Trigonal YFe3B4O12 from first principles

The starting structure is Materials Project mp-1207606.

Method
VASP relaxed the atoms and the lattice in PBE+U, with PBE PAW potentials (B, O, Fe_pv, Y_sv), a 520 eV cutoff, Gaussian smearing of 0.05 eV, U = 5.3 eV on Fe d and 4×4×4 k-points along the computed cell's own vectors. r2SCAN was run once at that geometry, with no U, from the same starting spins. The spins are collinear and spin–orbit coupling is left out, so no moment has an orbital part. An atom's moment is the part within a sphere round it, so the atoms' moments needn't add up to the cell's. In a test, such moments on V to Ni lay typically 0.2 to 0.4 μB from measured ordered moments. In a test, a search of spin orders like the one below ended with antiparallel spins for three in four known antiferromagnets, and with parallel ones for seven in eight ferromagnets.

Computing times, on virtual CPUs of a shared server
Method | k-points | Work | Runs | Total CPU time
PBE+U (VASP) | 4×4×4 | 1 cell of 20 atoms, relaxed | 5 | 44 min
r2SCAN (VASP) | 4×4×4 | 1 cell of 20 atoms, fixed geometry | 1 | 34 min
A total includes any relaxation, mostly from another method's geometry, and further runs for band edges, spin states, other properties or references, whose cells and meshes can differ.

The PBE+U formation energy is against the pure elements, each relaxed by the same method but with no U on Fe. It includes the fitted corrections of Wang et al. (2021) that the Materials Project uses: −0.687 eV for each O and −2.256 eV for each Fe. In a test on known compounds, such values lay typically 0.05 eV per atom from measured enthalpies, and over 0.18 in one case of ten. It doesn't show whether the crystal is stable against other compounds.

Results
Property | Method and value
Net spin moment of the 20-atom cell | PBE+U gives 5.00 μB, r2SCAN gives 5.00 μB
Formation energy | PBE+U gives −2.587 eV/atom
Volume | PBE+U gives 10.24 Å³ per atom

In PBE+U the state given has antiparallel spins that don't cancel, and a gap at the computed k-points. Its spins started with sizes of 5 μB on Fe. The crystal was first relaxed from a start with parallel spins, and one other pattern of signs was then tried at that geometry. That lay 17 meV per atom of Fe below the first state, so it was relaxed in its turn and is the one given. The first had parallel spins, with a net moment of 15.00 μB for this cell. An order that wasn't tried may lie lower. The relaxation kept the symmetry of the atoms and their starting spins. Any distortions of under 0.02 Å were then averaged out.

Structure
The crystal is trigonal (R32). Its 20-atom cell in JSON:
{"lattice_angstrom": [[4.812, 2.7782, 2.5522], [-4.812, 2.7782, 2.5522], [0.0, -5.5564, 2.5522]], "species": ["B", "B", "B", "B", "O", "O", "O", "O", "O", "O", "O", "O", "O", "O", "O", "O", "Fe", "Fe", "Fe", "Y"], "fractional": [[0.5507, 0.0, 0.4493], [0.0, 0.4493, 0.5507], [0.4493, 0.5507, 0.0], [0.0, 0.0, 0.0], [0.5291, 0.1334, 0.2963], [0.1334, 0.2963, 0.5291], [0.8666, 0.4709, 0.7037], [0.2963, 0.5291, 0.1334], [0.7037, 0.8666, 0.4709], [0.4709, 0.7037, 0.8666], [0.1438, 0.0, 0.8562], [0.0, 0.8562, 0.1438], [0.8562, 0.1438, 0.0], [0.407, 0.0, 0.593], [0.0, 0.593, 0.407], [0.593, 0.407, 0.0], [0.9511, 0.5, 0.0489], [0.5, 0.0489, 0.9511], [0.0489, 0.9511, 0.5], [0.5, 0.5, 0.5]]}

Spin moments in μB, in the same order of atoms:
PBE+U: 0.00 0.00 0.02 0.01 0.08 −0.07 0.08 0.08 −0.07 0.08 0.00 0.00 0.15 0.00 0.00 0.14 4.36 4.36 −4.35 0.01
r2SCAN: 0.00 0.00 0.02 0.01 0.10 −0.10 0.10 0.10 −0.10 0.10 0.01 0.01 0.19 0.00 0.00 0.17 4.20 4.20 −4.19 0.01